Relaxed structures: Pu2Pt

Films of Pu2Pt were cut with (001) or (010) faces. Each has the bulk's composition, and bare surfaces. The in-plane lattice was held at the bulk's, and all atoms relaxed.

Pu2Pt (Pnma), spin-polarized, relaxed in LDA:
{"group": "Pnma", "cell": {"a": 7.107, "b": 4.034, "c": 9.222}, "sites": [["Pt", "4c", 0.2232, 0.25, 0.1251], ["Pu", "4c", 0.056, 0.25, 0.8253], ["Pu", "4c", 0.1339, 0.25, 0.4289]]}

The (001) surface of Pu2Pt (Pnma), 9.2 Å film, spin-polarized, relaxed in LDA:
12
Lattice="7.1165 0 0 0 4.0327 0 0 0 20.7967" pbc="T T F"
Pu 0.055 1.008 6.589
Pu 2.579 3.025 7.114
Pt 5.412 3.025 7.237
Pt 1.767 1.008 8.976
Pu 4.61 1.008 9.008
Pu 6.926 3.025 9.737
Pu 3.368 3.025 11.06
Pu 1.052 1.008 11.788
Pt 5.326 1.008 11.82
Pt 1.854 3.025 13.559
Pu 6.138 3.025 13.683
Pu 3.613 1.008 14.208

The (010) surface of Pu2Pt (Pnma), 8.2 Å film, spin-polarized, relaxed in PBEsol:
24
Lattice="9.2253 0 0 0 7.296 0 0 0 19.1605" pbc="T T F"
Pu 3.783 0.921 6.202
Pu 0.829 4.569 6.202
Pu 7.798 0.539 6.543
Pu 6.039 4.187 6.543
Pt 1.188 1.852 6.873
Pt 3.424 5.5 6.873
Pt 5.677 1.895 8.167
Pt 8.161 5.543 8.167
Pu 8.48 2.704 8.734
Pu 3.06 3.344 8.665
Pu 5.358 6.352 8.734
Pu 1.553 6.992 8.665
Pu 3.867 0.943 10.427
Pu 0.746 4.591 10.427
Pu 7.673 0.304 10.496
Pu 6.165 3.952 10.496
Pt 1.064 1.753 10.994
Pt 3.549 5.401 10.994
Pt 5.801 1.796 12.288
Pt 8.037 5.444 12.288
Pu 3.186 3.109 12.617
Pu 1.427 6.757 12.617
Pu 8.396 2.727 12.958
Pu 5.442 6.374 12.958

The (010) surface of Pu2Pt (Pnma), 8.2 Å film, spin-polarized, relaxed in LDA:
24
Lattice="9.2148 0 0 0 7.1165 0 0 0 19.1605" pbc="T T F"
Pu 3.754 0.924 6.275
Pu 0.853 4.482 6.275
Pu 7.778 0.588 6.581
Pu 6.045 4.146 6.581
Pt 1.171 1.806 6.95
Pt 3.436 5.365 6.95
Pt 5.658 1.89 8.167
Pt 8.164 5.449 8.167
Pu 3.052 3.246 8.714
Pu 1.555 6.805 8.714
Pu 8.442 2.661 8.783
Pu 5.381 6.219 8.783
Pu 7.66 0.312 10.447
Pu 3.834 0.897 10.378
Pu 6.163 3.87 10.447
Pu 0.773 4.455 10.378
Pt 1.051 1.668 10.993
Pt 3.557 5.226 10.993
Pt 5.779 1.752 12.211
Pt 8.044 5.31 12.211
Pu 3.17 2.97 12.58
Pu 1.437 6.528 12.58
Pu 8.362 2.634 12.885
Pu 5.461 6.192 12.885
